Relaxed structures: CrTiN2

A uniaxial stress strained CrTiN2 along [001]. Positive strain is tensile. The atoms and the rest of the lattice relaxed, so that the only stress is the imposed one.

CrTiN2 (P4/mmm), -1% uniaxial strain along [001], spin-polarized, relaxed in PBE (GPAW):
{"group": "P4/mmm", "cell": {"a": 2.982, "c": 4.141}, "sites": [["Cr", "1c", 0.5, 0.5, 0], ["N", "1a", 0, 0, 0], ["N", "1d", 0.5, 0.5, 0.5], ["Ti", "1b", 0, 0, 0.5]]}

CrTiN2 (P4/mmm), -2% uniaxial strain along [001], spin-polarized, relaxed in PBE (GPAW):
{"group": "P4/mmm", "cell": {"a": 2.986, "c": 4.099}, "sites": [["Cr", "1c", 0.5, 0.5, 0], ["N", "1a", 0, 0, 0], ["N", "1d", 0.5, 0.5, 0.5], ["Ti", "1b", 0, 0, 0.5]]}

CrTiN2 (P4/mmm), -3% uniaxial strain along [001], spin-polarized, relaxed in PBE (GPAW):
{"group": "P4/mmm", "cell": {"a": 2.991, "c": 4.057}, "sites": [["Cr", "1c", 0.5, 0.5, 0], ["N", "1a", 0, 0, 0], ["N", "1d", 0.5, 0.5, 0.5], ["Ti", "1b", 0, 0, 0.5]]}

CrTiN2 (P4/mmm), -3% uniaxial strain along [001], other dimensions held, spin-polarized, relaxed in PBE (GPAW):
{"group": "P4/mmm", "cell": {"a": 2.977, "c": 4.057}, "sites": [["Cr", "1c", 0.5, 0.5, 0], ["N", "1a", 0, 0, 0], ["N", "1d", 0.5, 0.5, 0.5], ["Ti", "1b", 0, 0, 0.5]]}
